Relaxed structures: HfZrNbN3

Films of HfZrNbN3 with (11-20) faces were cut to different thicknesses. Each has the bulk's composition, and bare surfaces. The in-plane lattice was held at the bulk's, and all atoms relaxed.

The (11-20) surface of HfZrNbN3 (P3m1), 4.8 Å film, relaxed in PBE:
18
Lattice="7.7998 0 0 0 5.5494 0 0 0 16.1992" pbc="T T F"
Hf 2.589 0.917 6.532
Zr 7.748 2.669 6.548
N 6.431 0.886 6.552
N 3.933 2.795 6.607
N 1.371 4.679 6.554
Nb 5.231 4.676 6.764
N 3.83 0.086 8.1
N 1.342 1.835 8.1
Nb 5.19 1.937 8.1
Hf 2.599 3.712 8.1
N 6.532 3.652 8.1
Zr 7.798 5.478 8.1
Nb 5.231 4.676 9.435
N 6.431 0.886 9.647
N 3.933 2.795 9.592
N 1.371 4.679 9.646
Hf 2.589 0.917 9.667
Zr 7.748 2.669 9.651

The (11-20) surface of HfZrNbN3 (P3m1), 6.4 Å film, relaxed in PBE:
24
Lattice="7.7998 0 0 0 5.5494 0 0 0 17.7988" pbc="T T F"
Zr 7.733 2.699 6.503
N 6.43 0.909 6.595
Hf 2.609 0.962 6.561
N 3.949 2.758 6.628
N 1.343 4.672 6.556
Nb 5.229 4.644 6.855
N 1.337 1.85 8.032
Hf 2.616 3.732 8.008
N 3.789 0.095 8.067
Nb 5.197 1.85 8.097
N 6.578 3.609 8.053
Zr 7.789 5.516 8.057
N 6.578 0.834 9.746
Zr 7.789 2.742 9.741
N 3.789 2.87 9.731
Nb 5.197 4.624 9.702
Hf 2.616 0.958 9.791
N 1.337 4.625 9.767
Nb 5.229 1.869 10.944
N 1.343 1.898 11.243
Hf 2.609 3.737 11.238
N 6.43 3.684 11.204
N 3.949 5.532 11.171
Zr 7.733 5.474 11.296

The (11-20) surface of HfZrNbN3 (P3m1), 8.0 Å film, relaxed in PBE:
30
Lattice="7.7998 0 0 0 5.5494 0 0 0 19.3984" pbc="T T F"
N 6.467 0.931 6.425
Hf 2.619 0.876 6.55
Zr 7.709 2.694 6.568
N 1.352 4.667 6.581
N 3.901 2.697 6.667
Nb 5.31 4.853 6.749
N 1.35 1.843 8.05
Nb 5.2 1.827 7.951
Hf 2.62 3.699 7.984
Zr 7.771 5.518 8.011
N 3.837 0.017 8.13
N 6.462 3.64 8.094
Hf 2.604 0.935 9.699
N 6.452 0.975 9.699
N 3.92 2.802 9.699
Zr 7.749 2.751 9.699
N 1.337 4.596 9.699
Nb 5.242 4.66 9.699
N 3.837 0.017 11.268
N 1.35 1.843 11.348
N 6.462 3.64 11.305
Nb 5.2 1.827 11.447
Hf 2.62 3.699 11.415
Zr 7.771 5.518 11.387
Nb 5.31 4.853 12.649
N 3.901 2.697 12.732
Hf 2.619 0.876 12.848
Zr 7.709 2.694 12.83
N 1.352 4.667 12.817
N 6.467 0.931 12.973

The (11-20) surface of HfZrNbN3 (P3m1), 9.6 Å film, relaxed in PBE:
36
Lattice="7.7998 0 0 0 5.5494 0 0 0 20.998" pbc="T T F"
Hf 2.571 0.907 6.539
N 6.459 0.903 6.49
Zr 7.75 2.658 6.542
N 1.346 4.662 6.571
N 3.929 2.729 6.651
Nb 5.267 4.772 6.822
Nb 5.184 1.816 7.95
N 6.496 3.624 8.035
Hf 2.63 3.72 7.986
Zr 7.785 5.508 8.038
N 3.803 0.057 8.08
N 1.354 1.846 8.063
Zr 7.743 2.759 9.65
Hf 2.633 0.954 9.683
N 6.458 0.955 9.734
N 3.918 2.784 9.705
N 1.343 4.618 9.715
Nb 5.228 4.673 9.659
N 3.918 0.009 11.294
N 1.343 1.843 11.283
Nb 5.228 1.899 11.339
Hf 2.633 3.728 11.315
N 6.458 3.729 11.264
Zr 7.743 5.534 11.348
N 3.803 2.832 12.918
N 1.354 4.621 12.935
N 6.496 0.85 12.963
Hf 2.63 0.945 13.012
Zr 7.785 2.733 12.96
Nb 5.184 4.591 13.048
Nb 5.267 1.998 14.176
N 3.929 5.504 14.347
N 1.346 1.887 14.427
Hf 2.571 3.682 14.459
N 6.459 3.677 14.508
Zr 7.75 5.433 14.456
